Relaxed structures: InGaSSe

In InGaSSe, one In atom in 7 was replaced by Mg, Hg or Pb. All runs used one cell of 28 atoms, in which the atoms and the lattice relaxed.

Mg substituting for In in InGaSSe (R3m), 1 in 7, relaxed in PBE+D3(BJ) (VASP):
{"group": "R3", "cell": {"a": 10.109, "c": 23.678}, "sites": [["Ga", "3a", 0, 0, 0.8598], ["Ga", "9b", 0.0491, 0.239, 0.5196], ["Ga", "9b", 0.1406, 0.7128, 0.8526], ["In", "9b", 0.0499, 0.2408, 0.6305], ["In", "9b", 0.141, 0.7159, 0.9634], ["Mg", "3a", 0, 0, 0.9737], ["S", "3a", 0, 0, 0.4789], ["S", "9b", 0.0463, 0.2379, 0.1453], ["S", "9b", 0.1426, 0.7149, 0.4786], ["Se", "3a", 0, 0, 0.688], ["Se", "9b", 0.0481, 0.2375, 0.3549], ["Se", "9b", 0.142, 0.7145, 0.6895]]}

Hg substituting for In in InGaSSe (R3m), 1 in 7, relaxed in PBE+D3(BJ) (VASP):
{"group": "R3", "cell": {"a": 10.031, "c": 23.983}, "sites": [["Ga", "3a", 0, 0, 0.8502], ["Ga", "9b", 0.0504, 0.24, 0.5218], ["Ga", "9b", 0.1408, 0.7143, 0.8548], ["Hg", "3a", 0, 0, 0.9542], ["In", "9b", 0.0554, 0.2449, 0.6313], ["In", "9b", 0.1381, 0.7165, 0.9642], ["S", "3a", 0, 0, 0.481], ["S", "9b", 0.0471, 0.2383, 0.1476], ["S", "9b", 0.1406, 0.7147, 0.4772], ["Se", "3a", 0, 0, 0.6883], ["Se", "9b", 0.048, 0.2381, 0.3551], ["Se", "9b", 0.1467, 0.7121, 0.6914]]}

Pb substituting for In in InGaSSe (R3m), 1 in 7, relaxed in PBE+D3(BJ) (VASP):
{"group": "R3", "cell": {"a": 10.168, "c": 24.095}, "sites": [["Ga", "3a", 0, 0, 0.3448], ["Ga", "9b", 0.0425, 0.8114, 0.951], ["Ga", "9b", 0.1405, 0.4332, 0.2857], ["In", "9b", 0.0451, 0.8099, 0.8419], ["In", "9b", 0.1352, 0.4216, 0.1767], ["Pb", "3a", 0, 0, 0.1992], ["S", "3a", 0, 0, 0.6589], ["S", "9b", 0.0518, 0.7934, 0.3251], ["S", "9b", 0.1419, 0.4328, 0.6599], ["Se", "3a", 0, 0, 0.4537], ["Se", "9b", 0.0447, 0.8182, 0.1231], ["Se", "9b", 0.1426, 0.4292, 0.4497]]}
